Relaxed structures: InGa3As4

One point defect at a time was put into InGa3As4: As-on-In antisite; Ga vacancy; As vacancy. The perfect cell has 32 atoms. Its lattice was held, and the atoms relaxed.

A neutral As-on-In antisite in InGa3As4 (P-43m), 32-atom cell, relaxed in PBE (GPAW):
{"group": "I-43m", "cell": {"a": 11.747}, "sites": [["As", "2a", 0, 0, 0], ["As", "8c", 0.129, 0.129, 0.129], ["As", "24g", 0.1289, 0.3703, 0.3703], ["Ga", "24g", 0.0011, 0.2498, 0.7502], ["In", "6b", 0, 0, 0.5]]}

A neutral Ga vacancy in InGa3As4 (P-43m), 32-atom cell, spin-polarized, relaxed in PBE (GPAW):
{"group": "I-42m", "cell": {"a": 11.747, "c": 11.747}, "sites": [["As", "8i", 0.1054, 0.1054, 0.3721], ["As", "8i", 0.1243, 0.1243, 0.8738], ["As", "16j", 0.1189, 0.376, 0.6296], ["Ga", "2a", 0, 0, 0], ["Ga", "4c", 0, 0.5, 0], ["Ga", "16j", 0.0041, 0.2466, 0.2487], ["In", "8i", 0.2399, 0.2399, 0.4963]]}

A neutral As vacancy in InGa3As4 (P-43m), 32-atom cell, relaxed in PBE (GPAW):
{"group": "R3m", "cell": {"a": 16.613, "c": 10.174}, "sites": [["As", "9b", 0.0015, 0.5007, 0.259], ["As", "9b", 0.0793, 0.1585, 0.9229], ["As", "9b", 0.1587, 0.0794, 0.5723], ["As", "18c", 0.0842, 0.4124, 0.9083], ["Ga", "9b", 0.0815, 0.1631, 0.6701], ["Ga", "9b", 0.1692, 0.0846, 0.3215], ["Ga", "18c", 0.0013, 0.247, 0.9949], ["In", "3a", 0, 0, 0.0901], ["In", "9b", 0.167, 0.334, 0.3314]]}
